Crystal record: Y4Al3FeI4 (Cm)

Y4Al3FeI4 was built from YGaI (P-3m1) by replacing Ga by Al, then replacing 25% of the Al by Fe in an ordered pattern.

We optimised the atoms and lattice with plane-wave rev-vdW-DF2 in VASP, keeping the symmetry.

Computing times, on virtual CPUs of a shared Intel Xeon server
Method | k-points | One run
rev-vdW-DF2 (VASP) | 7×7×7 | 15 min on 16 CPUs
One run is the wall time to compute the 12-atom cell from scratch, at fixed geometry with those k-points, plus any analysis of its bands, orbitals and charges, which differs between methods.

The formation energy's elemental references include the I2 molecule. The density of states is a broadened average over interpolated bands, and can be 20% or more from the value at the Fermi level itself. The spins were started parallel, and another order may lie lower. The k-mesh alone changes the proportions of a cell here by 1.5%, so axial ratios and single lattice constants are uncertain by about that much.

The crystal is monoclinic (Cm). Its primitive cell in extended XYZ format, in Å:
12
Lattice="-4.1879 0 0 0 7.3262 0.0117 2.094 -3.681 -11.3256" pbc="T T T"
Fe -2.094 -1.313 -11.284
Al 0 2.431 -11.21
Al 0 4.735 -0.059
Al -2.094 1.314 -0.056
Y -2.094 3.818 -9.364
Y 0 -0.127 -9.379
Y -2.094 3.626 -1.967
Y 0 0.056 -1.91
I -2.094 -1.207 -3.93
I 0 2.42 -4.009
I 0 4.87 -7.27
I -2.094 1.248 -7.446

Formation energy (eV/atom): rev-vdW-DF2 gives −1.010
Spin moment per atom (μB): rev-vdW-DF2 gives 0.03
Volume per atom (Å³): rev-vdW-DF2 gives 28.94
Density of states within 0.4 eV of E_F (states/eV per atom): rev-vdW-DF2 gives 0.57

It has no band gap in rev-vdW-DF2, and the states at the Fermi level are mainly Fe d and Y d. PBEsol+DMFT in the program w2dynamics has no result, as it moved more charge than its fixed density allows.

Its rev-vdW-DF2 energy of mixing from YAlI and YFeI in the P-3m1 structure is +37 meV/atom.